Relaxed structures: HfV3Co4Si4

In HfV3Co4Si4, every Hf atom was replaced by Ti, Ni, Nb or Ta. Each began in the structure of HfV3Co4Si4, and the atoms and the lattice relaxed within its symmetry.

TiV3Co4Si4 (Pm), relaxed in r2SCAN (VASP):
{"group": "Pm", "cell": {"a": 5.967, "b": 3.559, "c": 6.789, "beta": 90.39}, "sites": [["Co", "1a", 0.1428, 0, 0.437], ["Co", "1a", 0.641, 0, 0.0618], ["Co", "1b", 0.3543, 0.5, 0.9391], ["Co", "1b", 0.8579, 0.5, 0.5631], ["Si", "1a", 0.2706, 0, 0.1261], ["Si", "1a", 0.7691, 0, 0.3777], ["Si", "1b", 0.2383, 0.5, 0.6168], ["Si", "1b", 0.7239, 0.5, 0.8806], ["Ti", "1a", 0.0219, 0, 0.8168], ["V", "1a", 0.5242, 0, 0.6772], ["V", "1b", 0.4797, 0.5, 0.3202], ["V", "1b", 0.9764, 0.5, 0.1838]]}

V3NiCo4Si4 (Pm), spin-polarized, relaxed in r2SCAN (VASP) (doubtful):
{"group": "Pm", "cell": {"a": 5.8, "b": 3.613, "c": 6.753, "beta": 90.9}, "sites": [["Co", "1a", 0.3563, 0, 0.0609], ["Co", "1a", 0.8462, 0, 0.4453], ["Co", "1b", 0.1461, 0.5, 0.5593], ["Co", "1b", 0.6519, 0.5, 0.9438], ["Ni", "1b", 0.0317, 0.5, 0.1743], ["Si", "1a", 0.219, 0, 0.3708], ["Si", "1a", 0.7469, 0, 0.1239], ["Si", "1b", 0.2682, 0.5, 0.8845], ["Si", "1b", 0.765, 0.5, 0.6245], ["V", "1a", 0.4705, 0, 0.6824], ["V", "1a", 0.979, 0, 0.8156], ["V", "1b", 0.5192, 0.5, 0.3148]]}

V3NiCo4Si4 (Pm), spin-polarized, relaxed in PBEsol (VASP):
{"group": "Pm", "cell": {"a": 5.791, "b": 3.531, "c": 6.77, "beta": 90.54}, "sites": [["Co", "1a", 0.3577, 0, 0.0601], ["Co", "1a", 0.8467, 0, 0.4443], ["Co", "1b", 0.1484, 0.5, 0.566], ["Co", "1b", 0.6495, 0.5, 0.9442], ["Ni", "1b", 0.032, 0.5, 0.1663], ["Si", "1a", 0.2185, 0, 0.3676], ["Si", "1a", 0.7472, 0, 0.1286], ["Si", "1b", 0.2689, 0.5, 0.8805], ["Si", "1b", 0.7661, 0.5, 0.6267], ["V", "1a", 0.4688, 0, 0.6742], ["V", "1a", 0.9757, 0, 0.8204], ["V", "1b", 0.5207, 0.5, 0.3212]]}

NbV3Co4Si4 (Pm), relaxed in PBEsol (VASP):
{"group": "Pm", "cell": {"a": 5.976, "b": 3.547, "c": 6.811, "beta": 90.36}, "sites": [["Co", "1a", 0.1423, 0, 0.438], ["Co", "1a", 0.6396, 0, 0.0628], ["Co", "1b", 0.3545, 0.5, 0.9405], ["Co", "1b", 0.8581, 0.5, 0.5597], ["Nb", "1a", 0.0235, 0, 0.8218], ["Si", "1a", 0.2711, 0, 0.1311], ["Si", "1a", 0.7684, 0, 0.3762], ["Si", "1b", 0.2413, 0.5, 0.6153], ["Si", "1b", 0.7201, 0.5, 0.8789], ["V", "1a", 0.5261, 0, 0.6755], ["V", "1b", 0.4802, 0.5, 0.32], ["V", "1b", 0.9747, 0.5, 0.1802]]}

TaV3Co4Si4 (Pm), relaxed in PBEsol (VASP):
{"group": "Pm", "cell": {"a": 5.971, "b": 3.547, "c": 6.808, "beta": 90.37}, "sites": [["Co", "1a", 0.1422, 0, 0.4389], ["Co", "1a", 0.6398, 0, 0.0622], ["Co", "1b", 0.3529, 0.5, 0.94], ["Co", "1b", 0.8587, 0.5, 0.5612], ["Si", "1a", 0.2714, 0, 0.1319], ["Si", "1a", 0.7687, 0, 0.3758], ["Si", "1b", 0.2423, 0.5, 0.6147], ["Si", "1b", 0.7189, 0.5, 0.8791], ["Ta", "1a", 0.0234, 0, 0.8217], ["V", "1a", 0.5264, 0, 0.675], ["V", "1b", 0.4807, 0.5, 0.3199], ["V", "1b", 0.9746, 0.5, 0.1795]]}
